Relaxed structures: Na2LaTlI6

One point defect at a time was put into Na2LaTlI6: Na vacancy (site 2 of 2); La-on-Na antisite (site 2 of 2); I vacancy (site 2 of 2). The perfect cell has 30 atoms. Its lattice was held, and the atoms relaxed.

Na2LaTlI6 (R3), relaxed in PBEsol:
{"group": "R3", "cell": {"a": 8.079, "c": 22.072}, "sites": [["I", "9b", 0.0063, 0.347, 0.5808], ["I", "9b", 0.0526, 0.7039, 0.0789], ["La", "3a", 0, 0, 0.3214], ["Na", "3a", 0, 0, 0.5105], ["Na", "3a", 0, 0, 0.9998], ["Tl", "3a", 0, 0, 0.81]]}

A neutral Na vacancy (site 2 of 2) in Na2LaTlI6 (R3), 30-atom cell, spin-polarized, relaxed in r2SCAN:
29
Lattice="4.0899 7.084 0 8.1798 0 0 0 0 -22.4797" pbc="T T T"
Na 0 0 -22.477
I 9.154 2.464 -20.675
I 5.737 5.009 -20.675
I 9.649 6.695 -20.675
Tl 4.09 2.361 -19.206
Na 8.18 4.723 -18.415
I 2.681 0.096 -16.798
I 6.756 2.274 -16.798
I 2.832 4.714 -16.798
La 0 0 -15.074
Na 4.09 2.361 -14.912
I 5.587 0.074 -13.191
I 1.361 2.208 -13.191
I 5.322 4.801 -13.191
Tl 8.18 4.723 -11.62
I 6.844 2.511 -9.552
I 10.763 4.672 -9.552
I 6.932 6.985 -9.552
La 4.09 2.361 -7.947
Na 8.18 4.723 -7.54
I 5.141 0.149 -5.867
I 1.649 2.557 -5.867
I 5.48 4.378 -5.867
Tl 0 0 -4.274
Na 4.09 2.361 -3.626
I 6.856 2.339 -1.9
I 10.905 4.768 -1.9
I 6.778 7.06 -1.9
La 8.18 4.723 -0.241

A neutral Na vacancy (site 2 of 2) in Na2LaTlI6 (R3), 30-atom cell, spin-polarized, relaxed in PBEsol:
29
Lattice="4.0396 6.9968 0 8.0792 0 0 0 0 -22.0721" pbc="T T T"
Na 0 0 -22.062
I 9.064 2.445 -20.283
I 5.665 4.922 -20.283
I 9.509 6.627 -20.283
Tl 4.04 2.332 -18.829
Na 8.079 4.665 -18.061
I 2.644 0.125 -16.513
I 6.649 2.227 -16.513
I 2.826 4.645 -16.513
La 0 0 -14.803
Na 4.04 2.332 -14.607
I 5.558 0.083 -12.91
I 1.332 2.142 -12.91
I 5.228 4.772 -12.91
Tl 8.079 4.665 -11.428
I 6.742 2.494 -9.414
I 10.628 4.592 -9.414
I 6.868 6.908 -9.414
La 4.04 2.332 -7.818
Na 8.079 4.665 -7.416
I 5.115 0.163 -5.765
I 1.624 2.486 -5.765
I 5.38 4.348 -5.765
Tl 0 0 -4.184
Na 4.04 2.332 -3.562
I 6.803 2.306 -1.886
I 10.76 4.738 -1.886
I 6.675 6.949 -1.886
La 8.079 4.665 -0.231

A neutral La-on-Na antisite (site 2 of 2) in Na2LaTlI6 (R3), 30-atom cell, relaxed in r2SCAN:
30
Lattice="4.0899 7.084 0 8.1798 0 0 0 0 -22.4797" pbc="T T T"
Na 0 0 -22.459
I 9.172 2.463 -20.727
I 5.727 4.993 -20.727
I 9.64 6.712 -20.727
Tl 4.09 2.361 -19.185
Na 8.18 4.723 -18.467
I 2.747 0.04 -16.869
I 6.772 2.359 -16.869
I 2.751 4.685 -16.869
Na 4.09 2.361 -15.228
La 0 0 -15.137
I 5.557 0.263 -13.233
I 1.539 2.14 -13.233
I 5.174 4.681 -13.233
Tl 8.18 4.723 -11.685
La 0 0 -11.423
I 6.879 2.309 -9.371
I 10.921 4.803 -9.371
I 6.739 7.056 -9.371
La 4.09 2.361 -7.737
Na 8.18 4.723 -7.442
I 5.056 0.091 -5.739
I 1.641 2.66 -5.739
I 5.573 4.333 -5.739
Tl 0 0 -4.231
Na 4.09 2.361 -3.465
I 6.883 2.321 -1.924
I 10.908 4.801 -1.924
I 6.748 7.046 -1.924
La 8.18 4.723 -0.24

A neutral La-on-Na antisite (site 2 of 2) in Na2LaTlI6 (R3), 30-atom cell, relaxed in PBEsol:
30
Lattice="4.0396 6.9968 0 8.0792 0 0 0 0 -22.0721" pbc="T T T"
Na 0 0 -22.058
I 9.086 2.444 -20.348
I 5.653 4.903 -20.348
I 9.499 6.647 -20.348
Tl 4.04 2.332 -18.842
Na 8.079 4.665 -18.148
I 2.69 0.062 -16.594
I 6.681 2.298 -16.594
I 2.749 4.636 -16.594
La 0 0 -14.88
Na 4.04 2.332 -14.941
I 5.513 0.239 -12.985
I 1.49 2.103 -12.985
I 5.116 4.654 -12.985
Tl 8.079 4.665 -11.414
La 0 0 -11.166
I 6.816 2.265 -9.182
I 10.789 4.77 -9.182
I 6.633 6.958 -9.182
La 4.04 2.332 -7.612
Na 8.079 4.665 -7.281
I 5.021 0.107 -5.628
I 1.622 2.595 -5.628
I 5.476 4.294 -5.628
Tl 0 0 -4.16
Na 4.04 2.332 -3.407
I 6.83 2.289 -1.916
I 10.762 4.77 -1.916
I 6.646 6.935 -1.916
La 8.079 4.665 -0.25

A neutral I vacancy (site 2 of 2) in Na2LaTlI6 (R3), 30-atom cell, spin-polarized, relaxed in r2SCAN:
29
Lattice="4.0899 7.084 0 8.1798 0 0 0 0 -22.4797" pbc="T T T"
Na 4.181 7.018 -22.458
I 9.29 2.401 -20.679
I 5.831 4.933 -20.632
I 9.753 6.621 -20.637
Tl 4.222 2.28 -19.149
Na 8.367 4.599 -18.448
I 6.863 2.35 -16.692
I 7.004 6.948 -16.722
I 2.958 4.517 -16.646
La 4.229 7.033 -15.131
Na 4.161 2.122 -14.852
I 5.834 0.014 -13.14
I 1.503 1.956 -13.111
Tl 6.953 5.187 -12.662
Na 8.015 0.284 -10.74
I 6.595 2.806 -9.693
I 2.755 0.042 -9.52
I 10.792 4.759 -9.494
La 4.017 2.465 -7.855
Na 8.147 4.8 -7.66
I 5.107 0.174 -5.865
I 1.587 2.684 -5.788
I 5.546 4.376 -5.777
Tl 8.179 0.014 -4.298
Na 4.122 2.339 -3.594
I 2.79 4.748 -1.885
I 6.831 6.997 -1.886
I 6.894 2.287 -1.834
La 8.252 4.673 -0.228

A neutral I vacancy (site 2 of 2) in Na2LaTlI6 (R3), 30-atom cell, spin-polarized, relaxed in PBEsol:
29
Lattice="4.0396 6.9968 0 8.0792 0 0 0 0 -22.0721" pbc="T T T"
Na 4.125 6.938 -22.038
I 9.19 2.4 -20.286
I 9.588 6.59 -20.272
I 5.751 4.862 -20.233
Tl 4.146 2.272 -18.746
Na 8.259 4.601 -18.088
I 6.732 2.361 -16.393
I 2.952 4.524 -16.352
I 6.934 6.955 -16.363
La 0.124 0.037 -14.871
Na 4.094 2.223 -14.436
I 1.337 2.087 -12.858
I 9.786 6.979 -12.91
Tl 7.091 4.977 -12.275
Na 7.963 0.181 -10.582
I 6.512 2.74 -9.577
I 6.857 6.991 -9.453
I 10.611 4.595 -9.409
La 3.971 2.394 -7.746
Na 8.052 4.693 -7.528
I 5.079 0.15 -5.783
I 1.569 2.574 -5.703
I 5.444 4.319 -5.706
Tl 12.11 6.984 -4.194
Na 4.065 2.293 -3.541
I 2.736 4.703 -1.867
I 6.714 6.878 -1.89
I 6.831 2.253 -1.827
La 8.136 4.618 -0.218
